Relaxed structures: Ti5Nb

Biaxial strain was applied to Ti5Nb in the (001) plane. Positive strain is tensile. Indices refer to the conventional cell of the ordered crystal (Pmm2). On the hexagonal axes of the simpler crystal in which Ti and Nb aren't told apart, (001) is of the type {10-10}. The atoms and the rest of the lattice relaxed, so that the only stress is the imposed one.

Ti5Nb (Pmm2), -1% biaxial strain in the (001) plane, relaxed in PBEsol (GPAW):
{"group": "Pmm2", "cell": {"a": 2.749, "b": 4.515, "c": 7.97}, "sites": [["Nb", "1c", 0.5, 0, 0.6664], ["Ti", "1a", 0, 0, 0.0037], ["Ti", "1b", 0, 0.5, 0.4961], ["Ti", "1c", 0.5, 0, 0.3303], ["Ti", "1d", 0.5, 0.5, 0.1687], ["Ti", "1d", 0.5, 0.5, 0.8349]]}

Ti5Nb (Pmm2), -2% biaxial strain in the (001) plane, relaxed in PBEsol (GPAW):
{"group": "Pmm2", "cell": {"a": 2.721, "b": 4.469, "c": 8.038}, "sites": [["Nb", "1c", 0.5, 0, 0.6666], ["Ti", "1a", 0, 0, 0.0035], ["Ti", "1b", 0, 0.5, 0.496], ["Ti", "1c", 0.5, 0, 0.3299], ["Ti", "1d", 0.5, 0.5, 0.1687], ["Ti", "1d", 0.5, 0.5, 0.8354]]}

Ti5Nb (Pmm2), -3% biaxial strain in the (001) plane, relaxed in PBEsol (GPAW):
{"group": "Pmm2", "cell": {"a": 2.693, "b": 4.423, "c": 8.108}, "sites": [["Nb", "1c", 0.5, 0, 0.6667], ["Ti", "1a", 0, 0, 0.0033], ["Ti", "1b", 0, 0.5, 0.4958], ["Ti", "1c", 0.5, 0, 0.3295], ["Ti", "1d", 0.5, 0.5, 0.1686], ["Ti", "1d", 0.5, 0.5, 0.8359]]}

Ti5Nb (Pmm2), -3% biaxial strain in the (001) plane, other dimensions held, relaxed in PBEsol (GPAW):
{"group": "Pmm2", "cell": {"a": 2.693, "b": 4.423, "c": 7.905}, "sites": [["Nb", "1c", 0.5, 0, 0.6666], ["Ti", "1a", 0, 0, 0.0036], ["Ti", "1b", 0, 0.5, 0.4958], ["Ti", "1c", 0.5, 0, 0.3295], ["Ti", "1d", 0.5, 0.5, 0.1688], ["Ti", "1d", 0.5, 0.5, 0.8357]]}
